Relaxed structures: Hf4CN3

Films of Hf4CN3 were cut with (10-10) or (11-20) faces. Each has the bulk's composition, and bare surfaces. The in-plane lattice was held at the bulk's, and all atoms relaxed.

Hf4CN3 (P-3m1), relaxed in PBEsol:
{"group": "P-3m1", "cell": {"a": 3.15, "c": 10.841}, "sites": [["C", "1a", 0, 0, 0], ["Hf", "2d", "1/3", "2/3", 0.1224], ["Hf", "2d", "1/3", "2/3", 0.6247], ["N", "1b", 0, 0, 0.5], ["N", "2c", 0, 0, 0.2541]]}

Hf4CN3 (P-3m1), relaxed in r2SCAN+D3(BJ)-ATM:
{"group": "P-3m1", "cell": {"a": 3.161, "c": 10.9}, "sites": [["C", "1a", 0, 0, 0], ["Hf", "2d", "1/3", "2/3", 0.1218], ["Hf", "2d", "1/3", "2/3", 0.6243], ["N", "1b", 0, 0, 0.5], ["N", "2c", 0, 0, 0.2544]]}

The (10-10) surface of Hf4CN3 (P-3m1), 10.9 Å film, relaxed in r2SCAN:
32
Lattice="3.1669 0 0 0 10.9196 0 0 0 23.0029" pbc="T T F"
Hf 0 1.428 6.644
Hf 0 6.853 6.775
C 1.583 0.055 7.246
N 1.583 2.804 7.379
N 1.583 5.492 7.394
N 1.583 8.186 7.405
Hf 0 9.664 8.147
Hf 0 4.093 8.208
Hf 1.583 1.368 9.22
Hf 1.583 6.848 9.279
N 0 2.787 10.121
N 0 5.45 10.141
C 0 10.905 10.103
N 0 8.163 10.179
Hf 1.583 4.096 11.017
Hf 1.583 9.598 11.025
Hf 0 1.322 11.977
Hf 0 6.824 11.986
N 1.583 2.756 12.824
C 1.583 0.014 12.9
N 1.583 5.47 12.862
N 1.583 8.133 12.881
Hf 0 4.072 13.723
Hf 0 9.552 13.783
Hf 1.583 6.827 14.795
Hf 1.583 1.256 14.856
N 0 2.734 15.598
N 0 5.428 15.609
N 0 8.115 15.624
C 0 10.864 15.756
Hf 1.583 4.066 16.228
Hf 1.583 9.492 16.359

The (10-10) surface of Hf4CN3 (P-3m1), 10.9 Å film, relaxed in PBEsol:
32
Lattice="3.1501 0 0 0 10.841 0 0 0 23.0029" pbc="T T F"
Hf 0 1.406 6.668
Hf 0 6.795 6.787
C 1.575 0.043 7.284
N 1.575 2.772 7.398
N 1.575 5.443 7.413
N 1.575 8.123 7.416
Hf 0 4.058 8.233
Hf 0 9.568 8.188
Hf 1.575 1.353 9.239
Hf 1.575 6.796 9.291
N 0 2.76 10.129
C 0 10.828 10.114
N 0 5.412 10.15
N 0 8.108 10.174
Hf 1.575 4.061 11.021
Hf 1.575 9.523 11.031
Hf 0 1.318 11.972
Hf 0 6.78 11.982
N 1.575 2.733 12.828
C 1.575 0.013 12.889
N 1.575 5.429 12.853
N 1.575 8.081 12.874
Hf 0 4.045 13.712
Hf 0 9.488 13.764
Hf 1.575 1.273 14.815
Hf 1.575 6.783 14.77
N 0 2.718 15.587
N 0 5.398 15.59
N 0 8.069 15.605
C 0 10.798 15.719
Hf 1.575 4.046 16.216
Hf 1.575 9.435 16.335

The (10-10) surface of Hf4CN3 (P-3m1), 10.9 Å film, relaxed in r2SCAN+D3(BJ)-ATM:
32
Lattice="3.1607 0 0 0 10.8996 0 0 0 23.0029" pbc="T T F"
Hf 0 1.424 6.649
Hf 0 6.84 6.778
C 1.58 0.053 7.254
N 1.58 2.798 7.386
N 1.58 5.48 7.399
N 1.58 8.171 7.41
Hf 0 4.085 8.215
Hf 0 9.643 8.156
Hf 1.58 1.365 9.224
Hf 1.58 6.834 9.282
N 0 2.781 10.124
N 0 5.44 10.144
C 0 10.886 10.106
N 0 8.149 10.179
Hf 1.58 4.088 11.019
Hf 1.58 9.579 11.027
Hf 0 1.32 11.976
Hf 0 6.812 11.984
N 1.58 2.751 12.824
C 1.58 0.014 12.897
N 1.58 5.46 12.859
N 1.58 8.119 12.879
Hf 0 4.065 13.721
Hf 0 9.535 13.778
Hf 1.58 1.257 14.847
Hf 1.58 6.814 14.788
N 0 2.729 15.593
N 0 5.419 15.604
N 0 8.101 15.617
C 0 10.847 15.749
Hf 1.58 4.06 16.225
Hf 1.58 9.476 16.354

The (11-20) surface of Hf4CN3 (P-3m1), 7.9 Å film, relaxed in r2SCAN:
40
Lattice="10.9196 0 0 0 5.4852 0 0 0 19.3002" pbc="T T F"
Hf 9.524 1.157 6.494
C 0 2.743 6.516
Hf 1.396 4.329 6.494
Hf 4.085 1.21 6.598
Hf 6.835 4.275 6.598
N 5.46 2.743 6.692
N 8.168 2.704 6.689
N 2.752 2.781 6.689
C 0 0 7.946
N 2.761 0.022 7.98
N 5.46 0 7.954
Hf 1.309 1.8 8.038
Hf 9.611 3.685 8.038
N 8.159 5.464 7.98
Hf 6.832 1.771 8.09
Hf 4.087 3.714 8.09
Hf 9.595 0.942 9.65
Hf 4.073 0.987 9.65
C 0 2.743 9.65
N 5.46 2.743 9.65
N 8.16 2.714 9.65
N 2.759 2.771 9.65
Hf 1.325 4.543 9.65
Hf 6.847 4.498 9.65
Hf 6.832 1.771 11.21
Hf 4.087 3.714 11.21
N 2.761 0.022 11.32
N 5.46 0 11.346
Hf 1.309 1.8 11.262
Hf 9.611 3.685 11.262
N 8.159 5.464 11.32
C 0 0 11.354
N 5.46 2.743 12.608
N 8.168 2.704 12.612
N 2.752 2.781 12.612
Hf 4.085 1.21 12.702
Hf 6.835 4.275 12.702
Hf 9.524 1.157 12.806
C 0 2.743 12.784
Hf 1.396 4.329 12.806

The (11-20) surface of Hf4CN3 (P-3m1), 7.9 Å film, relaxed in PBEsol:
40
Lattice="10.841 0 0 0 5.4561 0 0 0 19.3002" pbc="T T F"
Hf 9.461 1.128 6.521
C 0 2.728 6.529
Hf 1.38 4.328 6.521
Hf 4.059 1.185 6.609
Hf 6.782 4.271 6.609
N 5.421 2.728 6.697
N 8.107 2.699 6.682
N 2.734 2.757 6.682
C 0 0 7.963
N 2.738 0.02 8.002
N 5.421 0 7.999
N 8.103 5.436 8.002
Hf 1.31 1.794 8.051
Hf 6.786 1.762 8.094
Hf 4.055 3.695 8.094
Hf 9.531 3.662 8.051
Hf 9.519 0.931 9.65
Hf 4.042 0.974 9.65
C 0 2.728 9.65
N 5.421 2.728 9.65
N 8.106 2.7 9.65
N 2.735 2.756 9.65
Hf 1.322 4.525 9.65
Hf 6.799 4.482 9.65
Hf 1.31 1.794 11.25
Hf 6.786 1.762 11.206
Hf 4.055 3.695 11.206
Hf 9.531 3.662 11.25
C 0 0 11.337
N 2.738 0.02 11.298
N 5.421 0 11.301
N 8.103 5.436 11.298
N 5.421 2.728 12.604
N 8.107 2.699 12.618
N 2.734 2.757 12.618
Hf 4.059 1.185 12.691
Hf 6.782 4.271 12.691
Hf 9.461 1.128 12.779
C 0 2.728 12.771
Hf 1.38 4.328 12.779

The (11-20) surface of Hf4CN3 (P-3m1), 7.9 Å film, relaxed in r2SCAN+D3(BJ)-ATM:
40
Lattice="10.8996 0 0 0 5.4745 0 0 0 19.3002" pbc="T T F"
Hf 9.507 1.15 6.496
C 0 2.737 6.519
Hf 1.393 4.324 6.496
Hf 4.078 1.204 6.6
Hf 6.822 4.271 6.6
N 5.45 2.737 6.693
N 8.153 2.699 6.69
N 2.747 2.776 6.69
C 0 0 7.949
N 2.755 0.021 7.983
N 5.45 0 7.961
Hf 1.308 1.797 8.041
Hf 9.592 3.677 8.041
N 8.144 5.454 7.983
Hf 6.82 1.769 8.092
Hf 4.08 3.706 8.092
Hf 9.577 0.939 9.65
Hf 4.066 0.982 9.65
C 0 2.737 9.65
N 5.45 2.737 9.65
N 8.146 2.71 9.65
N 2.754 2.765 9.65
Hf 1.323 4.536 9.65
Hf 6.833 4.492 9.65
Hf 6.82 1.769 11.208
Hf 4.08 3.706 11.208
N 2.755 0.021 11.317
N 5.45 0 11.34
Hf 1.308 1.797 11.26
Hf 9.592 3.677 11.26
N 8.144 5.454 11.317
C 0 0 11.351
N 5.45 2.737 12.607
N 8.153 2.699 12.611
N 2.747 2.776 12.611
Hf 4.078 1.204 12.7
Hf 6.822 4.271 12.7
Hf 9.507 1.15 12.804
C 0 2.737 12.781
Hf 1.393 4.324 12.804
